Relaxed structures: Cr3Co

In Cr3Co, every Co atom was replaced by Fe or Ru. Each began in the structure of Cr3Co, and the atoms and the lattice relaxed within its symmetry.

Cr3Co (Pm-3n), spin-polarized, relaxed in LDA (VASP) (doubtful):
{"group": "Pm-3n", "cell": {"a": 4.384}, "sites": [["Co", "2a", 0, 0, 0], ["Cr", "6c", 0, 0.5, 0.25]]}

Cr3Co (Pm-3n), spin-polarized, relaxed in OFR2 (VASP) (doubtful):
{"group": "Pm-3n", "cell": {"a": 4.428}, "sites": [["Co", "2a", 0, 0, 0], ["Cr", "6c", 0, 0.5, 0.25]]}

Cr3Co (Pm-3n), spin-polarized, relaxed in HSE06 (our DFT code) (doubtful):
{"group": "Pm-3n", "cell": {"a": 4.46}, "sites": [["Co", "2a", 0, 0, 0], ["Cr", "6c", 0, 0.5, 0.25]]}

Cr3Co (Pm-3n), spin-polarized, relaxed in HSEsol (our DFT code) (doubtful):
{"group": "Pm-3n", "cell": {"a": 4.419}, "sites": [["Co", "2a", 0, 0, 0], ["Cr", "6c", 0, 0.5, 0.25]]}

Cr3Fe (Pm-3n), relaxed in PBEsol (our DFT code) (doubtful):
{"group": "Pm-3n", "cell": {"a": 4.434}, "sites": [["Cr", "6c", 0, 0.5, 0.25], ["Fe", "2a", 0, 0, 0]]}

Cr3Fe (Pm-3n), relaxed in LDA (VASP) (doubtful):
{"group": "Pm-3n", "cell": {"a": 4.387}, "sites": [["Cr", "6c", 0, 0.5, 0.25], ["Fe", "2a", 0, 0, 0]]}

Cr3Fe (Pm-3n), relaxed in r2SCAN (our DFT code) (doubtful):
{"group": "Pm-3n", "cell": {"a": 4.451}, "sites": [["Cr", "6c", 0, 0.5, 0.25], ["Fe", "2a", 0, 0, 0]]}

Cr3Fe (Pm-3n), relaxed in OFR2 (VASP) (doubtful):
{"group": "Pm-3n", "cell": {"a": 4.421}, "sites": [["Cr", "6c", 0, 0.5, 0.25], ["Fe", "2a", 0, 0, 0]]}

Cr3Fe (Pm-3n), relaxed in HSE06 (our DFT code) (doubtful):
{"group": "Pm-3n", "cell": {"a": 4.419}, "sites": [["Cr", "6c", 0, 0.5, 0.25], ["Fe", "2a", 0, 0, 0]]}

Cr3Fe (Pm-3n), relaxed in HSEsol (our DFT code) (doubtful):
{"group": "Pm-3n", "cell": {"a": 4.382}, "sites": [["Cr", "6c", 0, 0.5, 0.25], ["Fe", "2a", 0, 0, 0]]}

Cr3Ru (Pm-3n), relaxed in PBEsol (our DFT code):
{"group": "Pm-3n", "cell": {"a": 4.572}, "sites": [["Cr", "6c", 0, 0.5, 0.25], ["Ru", "2a", 0, 0, 0]]}

Cr3Ru (Pm-3n), relaxed in LDA (VASP):
{"group": "Pm-3n", "cell": {"a": 4.529}, "sites": [["Cr", "6c", 0, 0.5, 0.25], ["Ru", "2a", 0, 0, 0]]}

Cr3Ru (Pm-3n), relaxed in OFR2 (VASP):
{"group": "Pm-3n", "cell": {"a": 4.566}, "sites": [["Cr", "6c", 0, 0.5, 0.25], ["Ru", "2a", 0, 0, 0]]}

Cr3Ru (Pm-3n), relaxed in HSE06 (our DFT code):
{"group": "Pm-3n", "cell": {"a": 4.565}, "sites": [["Cr", "6c", 0, 0.5, 0.25], ["Ru", "2a", 0, 0, 0]]}

Cr3Ru (Pm-3n), relaxed in HSEsol (our DFT code):
{"group": "Pm-3n", "cell": {"a": 4.529}, "sites": [["Cr", "6c", 0, 0.5, 0.25], ["Ru", "2a", 0, 0, 0]]}

Cr3Ru (Pm-3n), held on the lattice of Cr3Co, spin-polarized, relaxed in PBEsol (our DFT code):
{"group": "Pm-3n", "cell": {"a": 4.436}, "sites": [["Cr", "6c", 0, 0.5, 0.25], ["Ru", "2a", 0, 0, 0]]}

Cr3Ru (Pm-3n), held on the lattice of Cr3Co, spin-polarized, relaxed in LDA (VASP):
{"group": "Pm-3n", "cell": {"a": 4.384}, "sites": [["Cr", "6c", 0, 0.5, 0.25], ["Ru", "2a", 0, 0, 0]]}

Cr3Ru (Pm-3n), held on the lattice of Cr3Co, spin-polarized, relaxed in r2SCAN (our DFT code):
{"group": "Pm-3n", "cell": {"a": 4.473}, "sites": [["Cr", "6c", 0, 0.5, 0.25], ["Ru", "2a", 0, 0, 0]]}

Cr3Ru (Pm-3n), held on the lattice of Cr3Co, spin-polarized, relaxed in OFR2 (VASP):
{"group": "Pm-3n", "cell": {"a": 4.428}, "sites": [["Cr", "6c", 0, 0.5, 0.25], ["Ru", "2a", 0, 0, 0]]}
